Relaxed structures: InAlPSb

One point defect at a time was put into InAlPSb: P vacancy (next to 4 Al); P-on-Sb antisite; In-on-Sb antisite. The perfect cell has 32 atoms. Its lattice was held, and the atoms relaxed.

A neutral P vacancy (next to 4 Al) in InAlPSb (P-4m2), 32-atom cell, relaxed in PBEsol (VASP):
{"group": "F222", "cell": {"a": 11.997, "b": 11.997, "c": 24.037}, "sites": [["Al", "16k", 0.1152, 0.1352, 0.947], ["Al", "16k", 0.141, 0.0955, 0.4629], ["In", "16k", 0.1206, 0.1352, 0.1869], ["In", "16k", 0.1258, 0.1209, 0.6898], ["P", "4a", 0, 0, 0], ["P", "4c", 0.25, 0.25, 0.25], ["P", "4d", 0.25, 0.25, 0.75], ["P", "8g", 0, 0, 0.2466], ["P", "8h", 0.25, 0.25, 0.5023], ["Sb", "16k", 0.013, 0.2221, 0.391], ["Sb", "16k", 0.2381, 0.0044, 0.8835]]}

A neutral P-on-Sb antisite in InAlPSb (P-4m2), 32-atom cell, relaxed in PBEsol (VASP):
32
Lattice="0 8.4831 0 -8.4831 0 0 4.2415 4.2415 12.0186" pbc="T T T"
Al 0 2.166 1.175
Al 0 6.317 1.175
Al -4.242 2.145 1.262
Al -4.242 6.338 1.262
Sb 0 8.483 2.702
Sb 0 4.242 2.801
Sb -4.242 8.483 2.798
Sb -4.242 4.242 2.89
In -6.389 8.483 4.54
In -2.094 8.483 4.54
In -6.408 4.242 4.636
In -2.075 4.242 4.636
P -2.078 6.4 6.053
P 2.078 6.4 6.053
P -2.078 10.566 6.053
P 2.078 10.566 6.053
In -4.242 6.384 7.444
In -4.242 10.582 7.444
In 0 6.491 7.591
In 0 10.476 7.591
Sb -4.242 4.242 9.215
Sb 0 4.242 9.218
Sb -4.242 8.483 9.236
P 0 8.483 9.238
Al -1.97 8.483 10.639
Al 1.97 8.483 10.639
Al -2.11 4.242 10.783
Al 2.11 4.242 10.783
P -2.084 6.401 11.971
P 2.084 6.401 11.971
P -2.084 10.565 11.971
P 2.084 10.565 11.971

A neutral In-on-Sb antisite in InAlPSb (P-4m2), 32-atom cell, relaxed in PBEsol (VASP):
32
Lattice="0 8.4831 0 -8.4831 0 0 4.2415 4.2415 12.0186" pbc="T T T"
P -6.383 2.092 0.022
P -2.1 2.092 0.022
P -6.383 6.391 0.022
P -2.1 6.391 0.022
Al -4.242 2.112 1.215
Al -4.242 6.371 1.215
Al 0 2.084 1.275
Al 0 6.399 1.275
Sb -4.242 4.242 2.738
Sb 0 4.242 2.781
Sb -4.242 8.483 2.775
Sb 0 8.483 2.864
In -6.343 4.242 4.524
In -2.14 4.242 4.524
In -6.327 8.483 4.577
In -2.157 8.483 4.577
P -6.34 2.139 5.984
P -2.143 2.139 5.984
P -6.34 6.344 5.984
P -2.143 6.344 5.984
In 0 6.468 7.384
In 0 10.498 7.384
In -4.242 6.357 7.453
In -4.242 10.61 7.453
Sb -4.242 4.242 9.219
Sb 0 4.242 9.18
Sb -4.242 8.483 9.223
In 0 8.483 9.328
Al -2.122 4.242 10.77
Al 2.122 4.242 10.77
Al -2.136 8.483 10.864
Al 2.136 8.483 10.864
